Relaxed structures: WO3

One point defect at a time was put into strained WO3: O vacancy (next to 2 W); W vacancy; H interstitial. The perfect cell has 32 atoms. Its lattice was held, and the atoms relaxed.

A neutral O vacancy (next to 2 W) in WO3 (P4/nmm), under -0.8% of biaxial strain in the (001) plane, 32-atom cell, relaxed in LDA (VASP) (doubtful):
{"group": "C2/m", "cell": {"a": 7.807, "b": 14.886, "c": 8.404, "beta": 117.67}, "sites": [["O", "2a", 0, 0, 0], ["O", "4f", 0.25, 0.25, 0.5], ["O", "4g", 0, 0.2441, 0], ["O", "4i", 0.1165, 0.5, 0.7572], ["O", "4i", 0.1248, 0, 0.7608], ["O", "4i", 0.2398, 0, 0.4977], ["O", "8j", 0.107, 0.3788, 0.2228], ["O", "8j", 0.1286, 0.1242, 0.2547], ["O", "8j", 0.1339, 0.2486, 0.7498], ["W", "4i", 0.1517, 0, 0.2426], ["W", "4i", 0.1613, 0.5, 0.2673], ["W", "8j", 0.095, 0.249, 0.2487]]}

A neutral H interstitial in WO3 (P4/nmm), under -0.8% of biaxial strain in the (001) plane, 32-atom cell, spin-polarized, relaxed in LDA (VASP) (doubtful):
{"group": "I-4m2", "cell": {"a": 10.526, "c": 7.807}, "sites": [["H", "2c", 0, 0.5, 0.25], ["O", "8g", 0.1248, 0.1248, 0], ["O", "8g", 0.125, 0.125, 0.5], ["O", "8i", 0, 0.2497, 0.2401], ["O", "8i", 0, 0.2501, 0.7398], ["O", "16j", 0.1251, 0.3747, 0.0002], ["W", "8i", 0, 0.2498, 0.966], ["W", "8i", 0, 0.25, 0.4664]]}
